Relaxed structures: RuNiGe2

Films of RuNiGe2 with (110) faces were cut to different thicknesses. Each has the bulk's composition, and bare surfaces. The in-plane lattice was held at the bulk's, and all atoms relaxed.

RuNiGe2 (P4/mmm), relaxed in PBE (SIESTA):
{"group": "P4/mmm", "cell": {"a": 3.069, "c": 5.85}, "sites": [["Ge", "2h", 0.5, 0.5, 0.2402], ["Ni", "1a", 0, 0, 0], ["Ru", "1b", 0, 0, 0.5]]}

The (110) surface of RuNiGe2 (P4/mmm), 4.3 Å film, relaxed in PBEsol (VASP):
8
Lattice="5.7382 0 0 0 4.2595 0 0 0 15.1297" pbc="T T F"
Ge 1.437 0 6.416
Ge 4.301 0 6.416
Ru 2.869 2.13 6.582
Ni 0 2.13 6.701
Ni 0 0 8.429
Ru 2.869 0 8.548
Ge 1.437 2.13 8.714
Ge 4.301 2.13 8.714

The (110) surface of RuNiGe2 (P4/mmm), 4.3 Å film, relaxed in PBE (SIESTA):
8
Lattice="5.8501 0 0 0 4.3403 0 0 0 15.1297" pbc="T T F"
Ge 1.469 0 6.378
Ge 4.381 0 6.378
Ru 2.925 2.17 6.578
Ni 0 2.17 6.7
Ni 0 0 8.43
Ru 2.925 0 8.552
Ge 1.469 2.17 8.752
Ge 4.381 2.17 8.752

The (110) surface of RuNiGe2 (P4/mmm), 6.4 Å film, relaxed in PBEsol (VASP):
12
Lattice="5.7382 0 0 0 4.2595 0 0 0 17.2594" pbc="T T F"
Ge 1.41 0 6.377
Ge 4.328 0 6.377
Ru 2.869 2.13 6.618
Ni 0 2.13 6.674
Ni 0 0 8.63
Ru 2.869 0 8.63
Ge 1.424 2.13 8.63
Ge 4.315 2.13 8.63
Ni 0 2.13 10.585
Ru 2.869 2.13 10.641
Ge 1.41 0 10.882
Ge 4.328 0 10.882

The (110) surface of RuNiGe2 (P4/mmm), 6.4 Å film, relaxed in PBE (SIESTA):
12
Lattice="5.8501 0 0 0 4.3403 0 0 0 17.2594" pbc="T T F"
Ge 1.445 0 6.319
Ge 4.405 0 6.319
Ru 2.925 2.17 6.596
Ni 0 2.17 6.654
Ni 0 0 8.63
Ru 2.925 0 8.63
Ge 1.459 2.17 8.63
Ge 4.391 2.17 8.63
Ni 0 2.17 10.605
Ru 2.925 2.17 10.663
Ge 1.445 0 10.94
Ge 4.405 0 10.94

The (110) surface of RuNiGe2 (P4/mmm), 8.5 Å film, relaxed in PBEsol (VASP):
16
Lattice="5.7382 0 0 0 4.2595 0 0 0 19.3891" pbc="T T F"
Ge 1.415 0 6.374
Ge 4.324 0 6.374
Ru 2.869 2.13 6.632
Ni 0 2.13 6.662
Ni 0 0 8.604
Ge 1.402 2.13 8.623
Ge 4.336 2.13 8.623
Ru 2.869 0 8.654
Ru 2.869 2.13 10.735
Ge 1.402 0 10.766
Ge 4.336 0 10.766
Ni 0 2.13 10.785
Ni 0 0 12.727
Ru 2.869 0 12.757
Ge 1.415 2.13 13.015
Ge 4.324 2.13 13.015

The (110) surface of RuNiGe2 (P4/mmm), 8.5 Å film, relaxed in PBE (SIESTA):
16
Lattice="5.8501 0 0 0 4.3403 0 0 0 19.3891" pbc="T T F"
Ge 1.447 0 6.301
Ge 4.403 0 6.301
Ni 0 2.17 6.627
Ru 2.925 2.17 6.597
Ni 0 0 8.604
Ru 2.925 0 8.636
Ge 1.441 2.17 8.61
Ge 4.409 2.17 8.61
Ge 1.441 0 10.779
Ge 4.409 0 10.779
Ni 0 2.17 10.785
Ru 2.925 2.17 10.753
Ni 0 0 12.762
Ru 2.925 0 12.792
Ge 1.447 2.17 13.088
Ge 4.403 2.17 13.088
